Relaxed structures: Ag2TeS3

In Ag2TeS3, a fraction x of the Te atoms was replaced by Se. Every composition used one cell of 12 atoms with 2 of these sites, and the atoms and the lattice relaxed.

Ag2TeS3 (Cc), relaxed in HSE06 (VASP):
{"group": "Cc", "cell": {"a": 6.845, "b": 11.646, "c": 8.006, "beta": 114.0}, "sites": [["Ag", "4a", 0.2352, 0.2957, 0.4889], ["Ag", "4a", 0.2835, 0.0386, 0.0286], ["S", "4a", 0.3201, 0.2174, 0.8148], ["S", "4a", 0.3671, 0.4755, 0.3896], ["S", "4a", 0.3862, 0.1187, 0.3543], ["Te", "4a", 0.2636, 0.3602, 0.0008]]}

Ag4TeSeS6 (P1), relaxed in PBEsol (VASP):
12
Lattice="3.3229 -5.5985 -0.0078 3.3662 5.626 -0.0873 -3.241 -0.0645 6.9529" pbc="T T T"
Se 3.197 -1.17 -0.022
Ag 3.271 2.496 0.166
S 0.628 -0.535 2.088
S 3.73 1.413 2.375
S 3.881 -2.532 2.572
Ag 1.81 5.056 3.314
Te 1.605 1.154 3.495
Ag 1.64 -2.489 3.708
S -0.974 0.38 5.675
S 1.981 -1.468 5.931
S -1.052 -3.037 6.137
Ag 0.068 -5.114 6.824

Ag2SeS3 (Cc), relaxed in PBEsol (VASP):
{"group": "Cc", "cell": {"a": 6.584, "b": 11.12, "c": 7.639, "beta": 114.26}, "sites": [["Ag", "4a", 0.2375, 0.2975, 0.4862], ["Ag", "4a", 0.2802, 0.0328, 0.0394], ["S", "4a", 0.3162, 0.2131, 0.8169], ["S", "4a", 0.3624, 0.4799, 0.3777], ["S", "4a", 0.3921, 0.1211, 0.3617], ["Se", "4a", 0.2672, 0.3602, 0.995]]}

Ag2SeS3 (Cc), relaxed in r2SCAN (VASP):
{"group": "Cc", "cell": {"a": 6.624, "b": 11.262, "c": 7.848, "beta": 113.14}, "sites": [["Ag", "4a", 0.2391, 0.3008, 0.4932], ["Ag", "4a", 0.285, 0.0306, 0.0441], ["S", "4a", 0.3163, 0.2156, 0.8172], ["S", "4a", 0.3637, 0.4826, 0.3793], ["S", "4a", 0.3923, 0.1214, 0.3587], ["Se", "4a", 0.2591, 0.36, 0.9844]]}
